Sr2IrPtIn4 (Amm2)

This crystal was derived from SrIrIn2 (Cmcm) by replacing 50% of the Ir by Co in an ordered pattern, then replacing Co by Pt.

How was it computed?
Our DFT code relaxed the cell in r2SCAN, with our DFT code's soft PAW datasets, plane waves to 500 eV, Gaussian smearing of 0.1 eV. A copy was also relaxed with the hybrid HSE06 (our DFT code), PBEsol (our DFT code) and the machine-learned potential PET-OMat-S.

Computing times, on virtual CPUs of a shared AMD EPYC server
Method | k-points | One run
r2SCAN (our DFT code) | 9×9×5 | 3.3 min on 1 CPU
PBEsol (our DFT code) | 9×9×5 | 2 min on 1 CPU
r2SCAN+rVV10 (our DFT code) | 9×9×5 | 1.7 min on 1 CPU
HSE06 (our DFT code) | 7×7×4 | 2 min on 6 CPUs
HSEsol (our DFT code) | 7×7×4 | 87 s on 6 CPUs
PET-OMat-S | n/a | under 1 s on 1 CPU
One run is the wall time to compute the 8-atom cell from scratch, at fixed geometry with those k-points, plus any analysis of its bands, orbitals and charges, which differs between methods.

HSE06 tends to make a metal's bands too wide and its moments too large, so a GGA is often nearer to measurement. The density of states is a broadened average over interpolated bands, and can be 20% or more from the value at the Fermi level itself.

Where are the atoms?
data_Sr2IrPtIn4
_symmetry_space_group_name_H-M 'Amm2'
_symmetry_Int_Tables_number 38
_cell_length_a 8.02
_cell_length_b 4.439
_cell_length_c 10.975
_cell_angle_alpha 90
_cell_angle_beta 90
_cell_angle_gamma 90
loop_
_atom_site_label
_atom_site_fract_x
_atom_site_fract_y
_atom_site_fract_z
Sr1 0.5 0 0.06
Sr2 0 0 0.9404
In1 0.301 0 0.3441
In2 0.1928 0 0.6561
Pt1 0.5 0 0.7798
Ir1 0 0 0.2193

What is known of its stability?
At 0 K, r2SCAN finds no imaginary vibration at the zone centre.

What does the calculation predict?
Property | r2SCAN | HSE06 | PBEsol | PET-OMat-S
Formation energy (eV/atom) | −0.666 | −0.633 | −0.556 | −0.548
Volume per atom (Å³) | 24.42 | 24.47 | 23.64 | 25.04
Bulk modulus (GPa) | n/a | 58 | 63 | 51
Density of states at E_F (states/eV per atom) | 0.41 | 0.36 | 0.44 | n/a
Shear modulus (GPa) | n/a | n/a | 31 | 23
Debye temperature from elasticity (K) | n/a | n/a | 214 | 187

It has no band gap in r2SCAN. It has none in HSE06 or HSEsol either. VdW-DF2 in the program VASP disagrees on the volume per atom, giving 27.30 Å³.